Tetragonal WCuAl2 from first principles

This crystal was modelled from WZnAl2 (I4/mmm) by replacing Zn by Cu.

Structure relaxed by r2SCAN in our DFT code. Also run on that structure: RPA@r2SCAN (VASP). Relaxed separately: the hybrid HSE06 (our DFT code) and PBEsol (our DFT code).

Computing times, on virtual CPUs of a shared Intel Xeon server
Method | k-points | One run
r2SCAN (our DFT code) | 11×11×11 | 44 s on 1 CPU
r2SCAN (VASP) | 11×11×11 | not given
PBEsol (our DFT code) | 11×11×11 | 33 s on 1 CPU
OFR2 (VASP) | 11×11×11 | not given
r2SCAN+SOC (our DFT code) | 11×11×11 | 67 s on 1 CPU
HSE06 (our DFT code) | 9×9×9 | 30 s on 4 CPUs
RPA@r2SCAN (VASP) | n/a | not given
One run is the wall time to compute the 4-atom cell from scratch, at fixed geometry with those k-points, plus any analysis of its bands, orbitals and charges, which differs between methods. The RPA's time for a cell covers about twenty starts of its program, on the primitive cell and several k-meshes, which count as one run.

The RPA's numerical error is about 5 meV per atom in a crystal with a clear gap and 15 in one without, or at times three times that, so it doesn't resolve smaller differences. The Fermi velocity is from interpolated bands, which at times puts it 10 to 20% too low. HSE06 tends to make a metal's bands too wide and its moments too large, so a GGA is often nearer to measurement. The density of states is a broadened average over interpolated bands, and can be 20% or more from the value at the Fermi level itself.

Tetragonal, I4/mmm (No. 139), with a = 3.773 Å, c = 7.968 Å
Al 4d (0, 1/2, 1/4)
Cu 2b (0, 0, 1/2)
W 2a (0, 0, 0)

Property | r2SCAN | HSE06 | PBEsol | RPA@r2SCAN
Formation energy (eV/atom) | 0.014 | 0.048 | 0.023 | 0.035
Volume per atom (Å³) | 14.17 | 14.28 | 14.08 | n/a
Bulk modulus (GPa) | n/a | 165 | 168 | n/a
Density of states at E_F (states/eV per atom) | 0.97 | 0.75 | 0.97 | n/a
Shear modulus (GPa) | n/a | 65 | 66 | n/a
Debye temperature from elasticity (K) | n/a | 375 | 376 | n/a
Highest phonon at Γ (cm⁻¹) | n/a | 381 | 385 | n/a
Mean Fermi velocity (10⁵ m/s) | 2.3 | 2.9 | 2.3 | n/a

It has no band gap in r2SCAN. It has none in HSE06 either. The machine-learned potential MACE-MPA-0 disagrees on the highest TO phonon at Γ, giving 257 cm⁻¹.

At 0 K, PBEsol finds no imaginary vibration at the zone centre, though the machine-learned potential MACE-MPA-0 finds almost no stiffness against one strain.